Relaxed structures: La2CdSi2

In La2CdSi2, every Cd atom was replaced by Cu, Ag or In. Each began in the structure of La2CdSi2, and the atoms and the lattice relaxed within its symmetry.

La2CdSi2 (C2/m), relaxed in PBEsol (VASP):
{"group": "C2/m", "cell": {"a": 11.219, "b": 4.478, "c": 10.966, "beta": 119.3}, "sites": [["Cd", "4i", 0.2322, 0.5, 0.202], ["La", "4i", 0.0717, 0.5, 0.8515], ["La", "4i", 0.1897, 0.5, 0.5664], ["Si", "4i", 0.0055, 0, 0.6138], ["Si", "4i", 0.1188, 0, 0.0755]]}

La2CdSi2 (C2/m), relaxed in r2SCAN (VASP):
{"group": "C2/m", "cell": {"a": 11.538, "b": 4.538, "c": 11.25, "beta": 120.77}, "sites": [["Cd", "4i", 0.226, 0.5, 0.206], ["La", "4i", 0.0738, 0.5, 0.8513], ["La", "4i", 0.1875, 0.5, 0.5668], ["Si", "4i", 0.0084, 0, 0.6128], ["Si", "4i", 0.1189, 0, 0.07]]}

La2InSi2 (C2/m), relaxed in r2SCAN (VASP):
{"group": "C2/m", "cell": {"a": 11.617, "b": 4.505, "c": 11.13, "beta": 116.81}, "sites": [["In", "4i", 0.0716, 0.5, 0.8203], ["La", "4i", 0.1096, 0, 0.4115], ["La", "4i", 0.2115, 0.5, 0.1537], ["Si", "4i", 0.0007, 0, 0.1041], ["Si", "4i", 0.1098, 0.5, 0.6012]]}

La2InSi2 (C2/m), held on the lattice of La2CdSi2, relaxed in PBEsol (VASP):
{"group": "C2/m", "cell": {"a": 11.219, "b": 4.478, "c": 10.967, "beta": 119.3}, "sites": [["In", "4i", 0.2475, 0, 0.8142], ["La", "4i", 0.0528, 0.5, 0.8455], ["La", "4i", 0.1932, 0.5, 0.5825], ["Si", "4i", 0.0113, 0, 0.3935], ["Si", "4i", 0.1126, 0, 0.0928]]}
